Relaxed structures: TiTaMoRu

One point defect at a time was put into TiTaMoRu: Ru-on-Ti antisite; Ta-on-Ti antisite. The perfect cell has 32 atoms. Its lattice was held, and the atoms relaxed.

TiTaMoRu (F-43m), relaxed in PBEsol+SOC (our DFT code):
{"group": "F-43m", "cell": {"a": 6.248}, "sites": [["Mo", "4d", 0.25, 0.25, 0.75], ["Ru", "4c", 0.25, 0.25, 0.25], ["Ta", "4b", 0, 0, 0.5], ["Ti", "4a", 0, 0, 0]]}

TiTaMoRu (F-43m), relaxed in r2SCAN+SOC (our DFT code):
{"group": "F-43m", "cell": {"a": 6.289}, "sites": [["Mo", "4d", 0.25, 0.25, 0.75], ["Ru", "4c", 0.25, 0.25, 0.25], ["Ta", "4b", 0, 0, 0.5], ["Ti", "4a", 0, 0, 0]]}

A neutral Ru-on-Ti antisite in TiTaMoRu (F-43m), 32-atom cell, relaxed in r2SCAN (our DFT code):
{"group": "F-43m", "cell": {"a": 12.578}, "sites": [["Mo", "16e", 0.1221, 0.1221, 0.1221], ["Mo", "16e", 0.1248, 0.1248, 0.6248], ["Ru", "4a", 0, 0, 0], ["Ru", "16e", 0.1268, 0.1268, 0.3732], ["Ru", "16e", 0.1269, 0.1269, 0.8731], ["Ta", "4c", 0.25, 0.25, 0.25], ["Ta", "4d", 0.25, 0.25, 0.75], ["Ta", "24f", 0, 0, 0.2501], ["Ti", "4b", 0, 0, 0.5], ["Ti", "24g", 0.0009, 0.25, 0.75]]}

A neutral Ru-on-Ti antisite in TiTaMoRu (F-43m), 32-atom cell, relaxed in PBEsol (VASP):
{"group": "F-43m", "cell": {"a": 12.497}, "sites": [["Mo", "16e", 0.1227, 0.1227, 0.1227], ["Mo", "16e", 0.1249, 0.1249, 0.6249], ["Ru", "4a", 0, 0, 0], ["Ru", "16e", 0.1266, 0.1266, 0.3734], ["Ru", "16e", 0.1267, 0.1267, 0.8733], ["Ta", "4c", 0.25, 0.25, 0.25], ["Ta", "4d", 0.25, 0.25, 0.75], ["Ta", "24f", 0, 0, 0.2498], ["Ti", "4b", 0, 0, 0.5], ["Ti", "24g", 0.0008, 0.25, 0.75]]}

A neutral Ru-on-Ti antisite in TiTaMoRu (F-43m), 32-atom cell, relaxed in PBEsol+SOC (our DFT code):
{"group": "F-43m", "cell": {"a": 12.496}, "sites": [["Mo", "16e", 0.1227, 0.1227, 0.1227], ["Mo", "16e", 0.1249, 0.1249, 0.6249], ["Ru", "4a", 0, 0, 0], ["Ru", "16e", 0.1266, 0.1266, 0.3734], ["Ru", "16e", 0.1267, 0.1267, 0.8733], ["Ta", "4c", 0.25, 0.25, 0.25], ["Ta", "4d", 0.25, 0.25, 0.75], ["Ta", "24f", 0, 0, 0.2498], ["Ti", "4b", 0, 0, 0.5], ["Ti", "24g", 0.0008, 0.25, 0.75]]}

A neutral Ta-on-Ti antisite in TiTaMoRu (F-43m), 32-atom cell, relaxed in r2SCAN (our DFT code):
{"group": "F-43m", "cell": {"a": 12.578}, "sites": [["Mo", "16e", 0.125, 0.125, 0.625], ["Mo", "16e", 0.1251, 0.1251, 0.1251], ["Ru", "16e", 0.1251, 0.1251, 0.3749], ["Ru", "16e", 0.1254, 0.1254, 0.8746], ["Ta", "4a", 0, 0, 0], ["Ta", "4c", 0.25, 0.25, 0.25], ["Ta", "4d", 0.25, 0.25, 0.75], ["Ta", "24f", 0, 0, 0.2512], ["Ti", "4b", 0, 0, 0.5], ["Ti", "24g", 0.0004, 0.25, 0.75]]}

A neutral Ta-on-Ti antisite in TiTaMoRu (F-43m), 32-atom cell, relaxed in PBEsol (VASP):
{"group": "F-43m", "cell": {"a": 12.497}, "sites": [["Mo", "16e", 0.125, 0.125, 0.625], ["Mo", "16e", 0.1253, 0.1253, 0.1253], ["Ru", "16e", 0.1251, 0.1251, 0.3749], ["Ru", "16e", 0.1255, 0.1255, 0.8745], ["Ta", "4a", 0, 0, 0], ["Ta", "4c", 0.25, 0.25, 0.25], ["Ta", "4d", 0.25, 0.25, 0.75], ["Ta", "24f", 0, 0, 0.2512], ["Ti", "4b", 0, 0, 0.5], ["Ti", "24g", 0.0004, 0.25, 0.75]]}

A neutral Ta-on-Ti antisite in TiTaMoRu (F-43m), 32-atom cell, relaxed in PBEsol+SOC (our DFT code):
{"group": "F-43m", "cell": {"a": 12.496}, "sites": [["Mo", "16e", 0.125, 0.125, 0.625], ["Mo", "16e", 0.1253, 0.1253, 0.1253], ["Ru", "16e", 0.1251, 0.1251, 0.3749], ["Ru", "16e", 0.1255, 0.1255, 0.8745], ["Ta", "4a", 0, 0, 0], ["Ta", "4c", 0.25, 0.25, 0.25], ["Ta", "4d", 0.25, 0.25, 0.75], ["Ta", "24f", 0, 0, 0.2511], ["Ti", "4b", 0, 0, 0.5], ["Ti", "24g", 0.0004, 0.25, 0.75]]}

A neutral Ta-on-Ti antisite in TiTaMoRu (F-43m), 32-atom cell, relaxed in r2SCAN+SOC (our DFT code):
{"group": "F-43m", "cell": {"a": 12.578}, "sites": [["Mo", "16e", 0.125, 0.125, 0.625], ["Mo", "16e", 0.1251, 0.1251, 0.1251], ["Ru", "16e", 0.1252, 0.1252, 0.3748], ["Ru", "16e", 0.1254, 0.1254, 0.8746], ["Ta", "4a", 0, 0, 0], ["Ta", "4c", 0.25, 0.25, 0.25], ["Ta", "4d", 0.25, 0.25, 0.75], ["Ta", "24f", 0, 0, 0.2512], ["Ti", "4b", 0, 0, 0.5], ["Ti", "24g", 0.0004, 0.25, 0.75]]}
